Computed properties of Sc2Pb4NbBiO12 (Pmm2)

Sc2Pb4NbBiO12 was derived from ScPb2TaO6 (Amm2; itself made from PbZrO3 by substitution) by replacing Ta by Nb, then replacing 50% of the Nb by Bi in an ordered pattern.

VASP relaxed the cell in r2SCAN, with PBE PAW potentials (O, Sc_sv, Nb_sv, Pb_d, Bi_d), a 520 eV cutoff, Gaussian smearing of 0.02 eV. That geometry also served for the hybrid B3LYP (VASP).

Computing times, on virtual CPUs of a shared Intel Xeon server
Method | k-points | One run
r2SCAN (VASP) | 4×4×3 | not given
r2SCAN (GPAW) | 4×4×3 | 41 min on 8 CPUs
SCAN (GPAW) | 4×4×3 | 53 min on 8 CPUs
B3LYP (VASP) | 2×2×2 | not given
One run is the wall time to compute the 20-atom cell from scratch, at fixed geometry with those k-points, plus any analysis of its bands, orbitals and charges, which differs between methods.

A machine-learned potential finds that this structure, once disturbed, distorts and gains at least 7 meV per atom. Spin-orbit coupling is left out of the properties listed below, though the crystal holds Bi and Pb.

The crystal is orthorhombic (Pmm2). Its primitive cell in POSCAR format:
Sc2Pb4NbBiO12
1.0
-5.8616 0 0
0 0 -5.9278
0 -8.2008 0
O Sc Bi Nb Pb
12 2 1 1 4
Direct
0.7343 0.7097 0
0.2279 0.2019 0
0.2657 0.7097 0
0.7721 0.2019 0
0 0.4382 0.2539
0.5 0.9502 0.2614
0.7297 0.7115 0.5
0.2529 0.2047 0.5
0.2703 0.7115 0.5
0.7471 0.2047 0.5
0 0.4382 0.7461
0.5 0.9502 0.7386
0 0.491 0
0.5 0.9915 0
0 0.4897 0.5
0.5 0.9997 0.5
0 0.0325 0.2148
0.5 0.5513 0.2283
0 0.0325 0.7852
0.5 0.5513 0.7717

Property | Method and value
Band gap (eV) | r2SCAN gives 1.12, B3LYP gives 2.23
Formation energy (eV/atom) | r2SCAN gives −2.164
Volume per atom (Å³) | r2SCAN gives 14.25
Harmonic-mean electron mass (m_e) | r2SCAN gives 0.517

In r2SCAN the gap is indirect; the valence edge is mainly O p and Pb s; the conduction edge is mainly O p and Bi s.

At 0 K, the machine-learned potential SevenNet-0 finds it unstable, with imaginary vibration at the zone centre (down to 83i cm⁻¹).